Relaxed structures: ZrSn2Se6

In a sheet of ZrSn2Se6, every Se atom was replaced by S or Te. Each began in the structure of ZrSn2Se6, and the atoms and the in-plane lattice relaxed within its symmetry.

A sheet of ZrSn2Se6, relaxed in LDA (GPAW):
9
Lattice="9.9792 -0.0047 0 -0.6986 3.6728 0 0 0 16.1954" pbc="T T F"
Se 2.138 0.407 6.499
Se 8.601 1.636 6.527
Se 5.046 2.863 6.538
Zr 0 0 8.098
Sn 6.427 1.223 8.129
Sn 2.853 2.446 8.066
Se 4.234 0.805 9.657
Se 0.679 2.032 9.668
Se 7.143 3.261 9.696

A sheet of ZrSn2S6, relaxed in LDA (GPAW):
9
Lattice="9.5982 -0.0082 0 -0.6732 3.5395 0 0 0 16.0738" pbc="T T F"
S 2.074 0.395 6.557
S 8.258 1.571 6.585
S 4.847 2.756 6.587
Zr 0 0 8.037
Sn 2.749 2.357 8.012
Sn 6.176 1.175 8.062
S 4.078 0.776 9.487
S 0.667 1.961 9.489
S 6.851 3.137 9.517

A sheet of ZrSn2Te6, relaxed in LDA (GPAW):
9
Lattice="10.9985 0.1627 0 -0.7083 3.7239 0 0 0 16.5142" pbc="T T F"
Te 2.229 0.424 6.462
Te 9.44 1.795 6.522
Te 5.558 2.987 6.507
Sn 3.194 2.537 8.168
Zr 0 0 8.257
Sn 7.096 1.35 8.347
Te 4.732 0.9 10.007
Te 0.85 2.091 9.992
Te 8.061 3.463 10.052

A sheet of ZrSn2S6, held on the lattice of ZrSn2Se6, relaxed in LDA (GPAW):
9
Lattice="9.979 -0.005 0 -0.6987 3.6732 0 0 0 16.1954" pbc="T T F"
S 2.163 0.411 6.691
S 8.579 1.632 6.724
S 5.03 2.86 6.693
Zr 0 0 8.098
Sn 6.409 1.219 8.115
Sn 2.871 2.449 8.081
S 4.25 0.808 9.503
S 0.701 2.036 9.471
S 7.118 3.257 9.505
